Crystal record: BeFeCo2 (Fm-3m)

BeFeCo2 was built from BeCo (Pm-3m) by replacing 50% of the Be by Fe in an ordered pattern.

Quantum ESPRESSO relaxed the cell in PBEsol, with GBRV 1.5 ultrasoft PBEsol pseudopotentials, cutoffs of 40 Ry for the orbitals and 320 Ry for the density, and Gaussian smearing of 0.1 eV. A copy was also relaxed with the machine-learned potential MACE-MPA-0.

Computing times, on virtual CPUs of a shared server
Method | k-points | One run
PBEsol (Quantum ESPRESSO) | 14×14×14 | 2.1 min on 4 CPUs
r2SCAN (VASP) | 14×14×14 | not given
MACE-MPA-0 | n/a | under 1 s on 1 CPU
One run is the wall time to compute the 4-atom cell from scratch, at fixed geometry with those k-points, plus any analysis of its bands, orbitals and charges, which differs between methods.

The plasma energy is the unscreened one, from the bands' slopes on the Fermi surface, which was sampled on a fine grid of its own, and not on the k-mesh. It is not the plasmon's energy, which is shifted by transitions between bands. Among metals that have been measured, Drude fits to optical data mostly come within 10% of such values for simple and noble metals. They are up to about 40% lower for transition metals and their compounds, and lower still for strongly correlated ones. Bulk BeFeCo2 was computed with parallel spins. At its relaxed geometry under PBEsol, one antiparallel start ends about 110 meV per magnetic atom higher, and no other order was tried.

The crystal is cubic (Fm-3m). Its primitive cell in extended XYZ format, in Å:
4
Lattice="2.6948 0 2.6948 0 2.6948 2.6948 -2.6948 0 2.6948" pbc="T T T"
Fe 0 0 0
Be 0 0 2.695
Co -1.347 1.347 4.042
Co 1.347 1.347 4.042

Formation energy (eV/atom): PBEsol gives −0.156, MACE-MPA-0 gives −0.163
Spin moment per atom (μB): PBEsol gives 1.15
Volume per atom (Å³): PBEsol gives 9.78, MACE-MPA-0 gives 10.35
Drude plasma energy (mean over directions), in eV: PBEsol gives 4.01

It has no band gap in PBEsol, and the states at the Fermi level are mainly Co d. In VASP, PBEsol gives a Drude plasma energy (mean over directions) of 3.09 eV.

At 0 K, PBEsol in the program VASP finds no imaginary vibration at the zone centre.